Crystal record: Cs2BaHg2S4 (C2/m)

This crystal was derived from Cs2BaCd2Te4 (C2/m) by replacing Te by S, then replacing Cd by Hg.

r2SCAN: meta-GGA DFT (VASP), gave the structure
HSE06: hybrid DFT (Quantum ESPRESSO), at the r2SCAN geometry
PBEsol: plane-wave DFT (GPAW), relaxed for itself

Computing times, on virtual CPUs of a shared Intel Xeon server
Method | k-points | One run
r2SCAN (VASP) | 5×3×5 | not given
PBEsol (GPAW) | 5×3×5 | 3.9 min on 2 CPUs
SCAN0 (VASP) | 3×2×3 | not given
HSE06 (Quantum ESPRESSO) | 3×2×3 | not given
One run is the wall time to compute the 9-atom cell from scratch, at fixed geometry with those k-points, plus any analysis of its bands, orbitals and charges, which differs between methods.

Spin-orbit coupling is left out of the properties listed below, though the crystal holds Hg. The formation energy's elemental references include the S8 molecule.

Property | r2SCAN | HSE06 | PBEsol
Band gap (eV) | 1.66 | 2.18 | 1.31
Formation energy (eV/atom) | −1.159 | n/a | −1.040
Volume per atom (Å³) | 32.55 | n/a | 31.26
Bulk modulus (GPa) | 22 | n/a | 22
Harmonic-mean electron mass (m_e) | 0.310 | n/a | 0.264
Shear modulus (GPa) | 12 | n/a | 12

In r2SCAN the gap is direct; the valence edge is mainly S p; the conduction edge is mainly Hg s, S p and S s. SCAN0 typically makes a semiconductor's gap 0.7 eV too wide. The hybrid SCAN0 in the program VASP disagrees on the band gap, giving 3.08 eV.

At 0 K, PBEsol finds no imaginary vibration at the zone centre.

The crystal is monoclinic (C2/m). Its primitive cell in fractional coordinates:
a, b, c = 4.417, 8.372, 8.736 Å; α, β, γ = 109.71°, 104.64°, 90°
Hg 0.3343 0.0287 0.6685
Hg 0.6657 0.9713 0.3315
S 0.2078 0.162 0.4156
S 0.7922 0.838 0.5844
S 0.478 0.2471 0.9559
S 0.522 0.7529 0.0441
Cs 0.1289 0.554 0.2578
Cs 0.8711 0.446 0.7422
Ba 0 0 0